Sr3Sc2Cu2O5Se2 (I4/mmm)

The starting structure is a calculated one from the Open Quantum Materials Database.

We optimised the atoms and lattice with plane-wave HSE06 in our DFT code, keeping the symmetry. For comparison we relaxed it with r2SCAN (our DFT code) and the machine-learned potential MACE-MPA-0+D3(BJ).

Computing times, on virtual CPUs of a shared Intel Xeon server
Method | k-points | One run
HSE06 (our DFT code) | 6×6×6 | 1.7 min on 8 CPUs
r2SCAN (our DFT code) | 6×6×6 | 2.1 min on 1 CPU
mBEEF (VASP) | 6×6×6 | not given
r2SCAN (our DFT code, second run) | 6×6×6 | 71 s on 1 CPU
DD-PBE0 (our DFT code) | 4×4×4 | 1.7 min on 2 CPUs
MACE-MPA-0+D3(BJ) | n/a | under 1 s on 1 CPU
One run is the wall time to compute the 14-atom cell from scratch, at fixed geometry with those k-points, plus any analysis of its bands, orbitals and charges, which differs between methods. One run of DD-PBE0 (our DFT code) leaves out the run for its permittivity.

{"space_group": "I4/mmm (No. 139)", "abc_angstrom": [4.099, 4.099, 26.805], "angles": [90, 90, 90], "sites": [["O", "2b", 0, 0, 0.5], ["O", "8g", 0, 0.5, 0.083], ["Sc", "4e", 0, 0, 0.4265], ["Cu", "4d", 0, 0.5, 0.25], ["Se", "4e", 0, 0, 0.3052], ["Sr", "2a", 0, 0, 0], ["Sr", "4e", 0, 0, 0.1391]]}

Sc has 5 O at 1.97 to 2.07 Å.

At 0 K, PBEsol in our DFT code finds it unstable, with imaginary vibration at the zone centre (down to 27i cm⁻¹).

Property | Method and value
Band gap (eV) | HSE06 gives 2.71, r2SCAN gives 2.01
Formation energy (eV/atom) | HSE06 gives −2.549, r2SCAN gives −2.637, MACE-MPA-0+D3(BJ) gives −2.562
Volume per atom (Å³) | HSE06 gives 16.08, r2SCAN gives 16.02, MACE-MPA-0+D3(BJ) gives 15.73
Harmonic-mean electron mass (m_e) | r2SCAN gives 0.336
Harmonic-mean hole mass (m_e) | r2SCAN gives 0.95
Highest TO phonon at Γ (cm⁻¹) | MACE-MPA-0+D3(BJ) gives 729

In HSE06 the gap is direct.

The measured band gap is 2.9 eV (quoted by Limburn et al., 2020; one of 2 reports), while HSE06 gives 2.71 eV.